Computed properties of Tl2CrF6 (P-3m1)

The starting structure is a calculated one from the Alexandria database (agm002148334).

r2SCAN: meta-GGA DFT (our DFT code), gave the structure
PBEsol: plane-wave DFT (our DFT code), relaxed for itself
CHGNet 0.3.0: machine-learned potential, relaxed for itself

Computing times, on virtual CPUs of a shared Intel Xeon server
Method | k-points | One run
r2SCAN (our DFT code) | 7×7×7 | 75 s on 2 CPUs
r2SCAN (VASP) | 7×7×7 | not given
PBEsol (our DFT code) | 7×7×7 | 98 s on 1 CPU
r2SCAN+rVV10 (our DFT code) | 7×7×7 | 2.1 min on 1 CPU
HSE06 (VASP) | 4×4×4 | not given
CHGNet 0.3.0 | n/a | under 1 s on 1 CPU
PBEsol+DMFT (w2dynamics) | 8×6×6 | not given
One run is the wall time to compute the 9-atom cell from scratch, at fixed geometry with those k-points, plus any analysis of its bands, orbitals and charges, which differs between methods. DMFT's k-points and times are for primitive cells, which can have fewer atoms, and one run covers its bands and all the iterations of its loop.

r2SCAN often misses the gap of magnetic compounds like this one. Bulk Tl2CrF6 was computed with parallel spins. At its relaxed geometry under PBEsol, the lower of two antiparallel starts ends about 25 meV per magnetic atom higher, and no other order was tried.

Property | Method and value
Formation energy (eV/atom) | r2SCAN gives −2.485, PBEsol gives −2.216
Spin moment per atom (μB) | r2SCAN gives 0.22, PBEsol gives 0.22
Volume per atom (Å³) | r2SCAN gives 15.41, PBEsol gives 15.48, CHGNet 0.3.0 gives 16.47
Bulk modulus (GPa) | PBEsol gives 29

It has no band gap in r2SCAN, and the states at the Fermi level are mainly Cr d and F p. The hybrid HSE06 in our DFT code has no result, as its electronic state failed the program's own checks. The hybrid HISS in our DFT code has no result, as its electronic state failed the program's own checks. Dynamical mean-field theory (PBEsol+DMFT in w2dynamics; U = 5.7 eV and J = 0.7 eV on Cr d; a static U of 12 eV on F p) describes the paramagnet at 600 K. Such results depend on U and J, and some true Mott insulators stay metals. The paramagnet is a bad metal with frozen moments, and no quasiparticles at the Fermi level. It has unscreened d moments of up to 2.9 μB.

At 0 K, PBEsol finds no imaginary vibration at the zone centre, though CHGNet 0.3.0 finds it unstable against strain.

data_Tl2CrF6
_symmetry_space_group_name_H-M 'P-3m1'
_symmetry_Int_Tables_number 164
_cell_length_a 5.789
_cell_length_b 5.789
_cell_length_c 4.776
_cell_angle_alpha 90
_cell_angle_beta 90
_cell_angle_gamma 120
loop_
_atom_site_label
_atom_site_fract_x
_atom_site_fract_y
_atom_site_fract_z
F1 0.1521 0.3042 0.2145
Cr1 0 0 0
Tl1 0.6667 0.3333 0.2939